Computed properties of HFeOSe (Pm)

The starting structure is that of HFeO2 (Pmn2_1), with half of the O replaced by Se in one ordered arrangement.

How was it computed?
r2SCAN: meta-GGA DFT (VASP), gave the structure
PBEsol: plane-wave DFT (VASP), relaxed for itself
PET-OMat-S: machine-learned potential, relaxed for itself

Computing times, on virtual CPUs of a shared Intel Xeon server
Method | k-points | One run
r2SCAN (VASP) | 6×12×7 | 4.6 min on 12 CPUs
PBEsol (VASP) | 6×12×7 | 3.6 min on 4 CPUs
revTPSS (VASP) | 6×12×7 | 20 min on 2 CPUs
PET-OMat-S | n/a | under 1 s on 1 CPU
One run is the wall time to compute the 8-atom cell from scratch, at fixed geometry with those k-points, plus any analysis of its bands, orbitals and charges, which differs between methods.

r2SCAN tends to overstate a metal's moments. Bulk HFeOSe was computed with one antiparallel order, which can lower its symmetry. At its relaxed geometry under PBEsol, the parallel order ends about 260 meV per magnetic atom higher, and no other order was tried. That test may not hold for r2SCAN, which finds much larger moments.

Where are the atoms?
data_HFeOSe
_symmetry_space_group_name_H-M 'Pm'
_symmetry_Int_Tables_number 6
_cell_length_a 5.914
_cell_length_b 3.113
_cell_length_c 6.067
_cell_angle_alpha 90
_cell_angle_beta 96.17
_cell_angle_gamma 90
loop_
_atom_site_label
_atom_site_fract_x
_atom_site_fract_y
_atom_site_fract_z
H1 0.4553 0 0.9309
H2 0.134 0.5 0.0403
O1 0.1242 0.5 0.8796
O2 0.7887 0.5 0.5816
Fe1 0.9699 0 0.7078
Fe2 0.5483 0.5 0.3684
Se1 0.675 0 0.072
Se2 0.2411 0 0.4194

What does the calculation predict?
Formation energy (eV/atom): r2SCAN gives −0.725, PBEsol gives −0.588
Spin moment per atom (μB): r2SCAN gives 0.06, PBEsol gives 0.02
Volume per atom (Å³): r2SCAN gives 13.88, PBEsol gives 12.70, PET-OMat-S gives 15.28
Bulk modulus (GPa): PET-OMat-S gives 26

It has no band gap in r2SCAN, and the states at the Fermi level are mainly Fe d.

What is known of its stability?
At 0 K, PET-OMat-S finds no imaginary vibration in a supercell of 16 atoms.